Computed properties of TiNbIr6 (P4/mmm)

This crystal was derived from TiNbRu6 (P4/mmm; itself made from NbCo3 by substitution) by replacing Ru by Ir.

How was it computed?
The geometry is from r2SCAN (our DFT code, 500 eV cutoff) under symmetry constraints. Values from the hybrid HSE06 (our DFT code) and PBEsol (our DFT code) follow a separate relaxation.

Computing times, on virtual CPUs of a shared AMD EPYC server
Method | k-points | One run
r2SCAN (our DFT code) | 10×10×5 | 77 s on 1 CPU
PBEsol (our DFT code) | 10×10×5 | 44 s on 1 CPU
r2SCAN+SOC (our DFT code) | 10×10×5 | 79 s on 2 CPUs
OFR2 (VASP) | 10×10×5 | not given
HSE06 (our DFT code) | 8×8×4 | 52 s on 6 CPUs
One run is the wall time to compute the 8-atom cell from scratch, at fixed geometry with those k-points, plus any analysis of its bands, orbitals and charges, which differs between methods.

The resistivity is only the part that phonons cause in a perfect, ordered crystal, by the Boltzmann equation with harmonic phonons and no thermal expansion. In tests, half of 74 compounds measured 1.1 to 2 times r2SCAN's value, or 1.2 to 2.1 times PBEsol's, in part from their defects. A quarter measured more, carbides often several times as much, and a few about a third less than was computed. Spin-orbit coupling is left out, and can matter with Ir: in tests with Ta, W, Re, Ir and Pt, leaving it out put the resistivity 4 to 36% low. The mean over directions is the inverse of the mean conductivity, and is near a polycrystal's value. HSE06 tends to make a metal's bands too wide and its moments too large, so a GGA is often nearer to measurement.

Where are the atoms?
The crystal is tetragonal, P4/mmm (No. 123), with a = 3.876 Å, c = 7.747 Å. Its sites are Ti 1b (0, 0, 1/2); Nb 1a (0, 0, 0); Ir 4i (0, 1/2, 0.252), 1c (1/2, 1/2, 0), 1d (1/2, 1/2, 1/2).

What does the calculation predict?
Property | Method and value
Formation energy (eV/atom) | r2SCAN gives −0.739, HSE06 gives −0.838, PBEsol gives −0.684
Volume per atom (Å³) | r2SCAN gives 14.55, HSE06 gives 14.36, PBEsol gives 14.35
Resistivity from phonons at 300 K (mean over directions), in μΩ cm | r2SCAN gives 10.5, PBEsol gives 9.8
Bulk modulus (GPa) | PBEsol gives 336

It has no band gap in r2SCAN, and the states at the Fermi level are mainly Ir d. It has none in HSE06 either.

What is known of its stability?
At 0 K, r2SCAN finds no imaginary vibration in a supercell of 256 atoms.